Relaxed structures: LaNiO2

In LaNiO2, one Ni atom in 8 was replaced by Li or Ag. All runs used one cell of 32 atoms, in which the atoms and the lattice relaxed.

Ag substituting for Ni in LaNiO2 (P4/mmm), 1 in 8, spin-polarized, relaxed in r2SCAN:
32
Lattice="0.0001 7.9483 0 -7.9461 -0.0001 0 3.9731 3.9742 6.7786" pbc="T T T"
La -3.995 0.013 0.007
La -0.004 0.013 0.006
La -3.995 3.97 0.006
La -0.005 3.971 0.007
O -3.875 1.993 1.554
Ni -2 1.992 1.642
O -0.125 1.99 1.554
O -5.974 4.093 1.567
Ni -5.973 5.966 1.644
O -5.971 7.839 1.567
O -1.999 4.016 1.724
O -3.952 5.964 1.712
Ni -2 5.966 1.681
O -0.048 5.968 1.712
O -2.001 7.916 1.724
Ag -5.973 1.992 2.505
La -3.954 4.011 3.397
La -0.046 4.01 3.398
La -3.954 7.922 3.398
La -0.046 7.921 3.397
O -3.976 5.967 5.042
Ni -2 5.966 5.018
O -0.023 5.965 5.042
O -2.001 3.992 5.059
Ni 1.973 5.966 5.085
O -1.998 7.94 5.059
O -3.965 9.938 5.136
Ni -2 9.94 5.087
O -0.034 9.943 5.136
Ni 1.973 9.94 5.085
O 1.975 3.998 5.153
O 1.972 7.934 5.153

Ag substituting for Ni in LaNiO2 (P4/mmm), 1 in 8, spin-polarized, relaxed in PBEsol (doubtful):
32
Lattice="-0.0001 7.8554 0 -7.853 0.0001 0 3.9265 3.9277 6.6986" pbc="T T T"
La -0.015 0.001 0.001
La -3.937 3.936 0.001
O -3.824 1.969 1.574
Ni -1.976 1.969 1.642
O -0.129 1.969 1.574
O -5.903 4.049 1.578
Ni -5.903 5.896 1.644
Ni -1.977 5.896 1.638
O -5.903 7.744 1.578
O -1.978 3.946 1.681
O -3.926 5.897 1.681
O -0.027 5.895 1.681
O -1.975 7.846 1.681
Ag -5.903 1.969 2.471
La -3.893 3.976 3.364
La -0.056 3.981 3.361
La -3.897 7.812 3.361
La -0.06 7.817 3.364
O -1.976 3.938 5.016
O 1.949 3.949 5.04
O -3.934 5.896 5.012
Ni -1.976 5.896 4.956
O -0.019 5.896 5.012
Ni 1.95 5.896 5.02
O 1.951 7.843 5.04
O -1.977 7.854 5.016
O -3.923 9.825 5.042
Ni -1.977 9.824 5.017
O -0.03 9.823 5.042
Ni 1.95 9.824 5.049
La -0.014 3.933 6.696
La 3.914 7.859 6.696
